Relaxed structures: Al2MnCu

Films of Al2MnCu with (110) faces were cut to different thicknesses. Each has the bulk's composition, and bare surfaces. The in-plane lattice was held at the bulk's, and all atoms relaxed.

Al2MnCu (P4/mmm), spin-polarized, relaxed in PBEsol (VASP):
{"group": "P4/mmm", "cell": {"a": 2.798, "c": 6.51}, "sites": [["Al", "2g", 0, 0, 0.2524], ["Cu", "1c", 0.5, 0.5, 0], ["Mn", "1d", 0.5, 0.5, 0.5]]}

The (110) surface of Al2MnCu (P4/mmm), 4.0 Å film, spin-polarized, relaxed in PBEsol (VASP):
8
Lattice="6.5095 0 0 0 3.9566 0 0 0 14.9783" pbc="T T F"
Cu 0 0 6.388
Al 1.505 1.978 6.463
Al 5.005 1.978 6.463
Mn 3.255 0 6.638
Mn 3.255 1.978 8.34
Al 1.505 0 8.515
Al 5.005 0 8.515
Cu 0 1.978 8.59

The (110) surface of Al2MnCu (P4/mmm), 5.9 Å film, spin-polarized, relaxed in PBEsol (VASP):
12
Lattice="6.5095 0 0 0 3.9566 0 0 0 16.9567" pbc="T T F"
Al 1.575 1.978 6.419
Al 4.935 1.978 6.419
Cu 0 0 6.484
Mn 3.255 0 6.583
Al 1.577 0 8.478
Al 4.932 0 8.478
Cu 0 1.978 8.478
Mn 3.255 1.978 8.478
Mn 3.255 0 10.374
Cu 0 0 10.472
Al 1.575 1.978 10.538
Al 4.935 1.978 10.538

The (110) surface of Al2MnCu (P4/mmm), 7.9 Å film, spin-polarized, relaxed in PBEsol (VASP):
16
Lattice="6.5095 0 0 0 3.9566 0 0 0 18.935" pbc="T T F"
Al 1.575 1.978 6.408
Al 4.935 1.978 6.408
Cu 0 0 6.5
Mn 3.255 0 6.587
Al 1.617 0 8.473
Al 4.893 0 8.473
Cu 0 1.978 8.487
Mn 3.255 1.978 8.476
Cu 0 0 10.448
Mn 3.255 0 10.459
Al 1.617 1.978 10.462
Al 4.893 1.978 10.462
Mn 3.255 1.978 12.348
Cu 0 1.978 12.435
Al 1.575 0 12.527
Al 4.935 0 12.527
